Computed properties of ZrNi6Si6 (P6/mmm)

ZrNi6Si6 was modelled from ZrCo6Si6 (P6/mmm; itself made from HfCo6Ge6 by substitution) by replacing Co by Ni.

r2SCAN: meta-GGA DFT (VASP), gave the structure
PBEsol: plane-wave DFT (GPAW), relaxed for itself
MACE-MPA-0: machine-learned potential, relaxed for itself
BLYP: plane-wave DFT (VASP), relaxed for itself

Computing times, on virtual CPUs of a shared Intel Xeon server
Method | k-points | One run
r2SCAN (VASP) | 7×7×4 | not given
PBEsol (GPAW) | 7×7×4 | 2 min on 6 CPUs
BLYP (VASP) | 7×7×4 | not given
TPSS (VASP) | 7×7×4 | not given
MACE-MPA-0 | n/a | under 1 s on 1 CPU
One run is the wall time to compute the 13-atom cell from scratch, at fixed geometry with those k-points, plus any analysis of its bands, orbitals and charges, which differs between methods.

The properties listed below are for a state with no moment on Ni. The density of states is a broadened average over interpolated bands, and can be 20% or more from the value at the Fermi level itself.

Method | Formation energy (eV/atom) | Volume per atom (Å³) | Bulk modulus (GPa) | Density of states within 0.4 eV of E_F (states/eV per atom)
r2SCAN | −0.550 | 12.10 | n/a | 0.53
PBEsol | −0.657 | 12.07 | n/a | 0.57
MACE-MPA-0 | −0.578 | 12.23 | 182 | n/a
BLYP | −0.320 | 13.15 | n/a | 0.59

It has no band gap in r2SCAN, and the states at the Fermi level are mainly Ni d. The tight-binding model GFN1-xTB disagrees on the volume per atom, giving 14.19 Å³.

At 0 K, MACE-MPA-0 finds it unstable, with imaginary vibration at the zone centre (down to 51i cm⁻¹).

The crystal is hexagonal (P6/mmm). Its primitive cell in fractional coordinates:
a, b, c = 4.914, 4.914, 7.524 Å; α, β, γ = 90°, 90°, 120°
Si 0.6667 0.3333 0
Si 0.3333 0.6667 0
Si 0.6667 0.3333 0.5
Si 0.3333 0.6667 0.5
Si 0 0 0.6553
Si 0 0 0.3447
Ni 0.5 0.5 0.7488
Ni 0.5 0 0.7488
Ni 0 0.5 0.7488
Ni 0.5 0.5 0.2512
Ni 0.5 0 0.2512
Ni 0 0.5 0.2512
Zr 0 0 0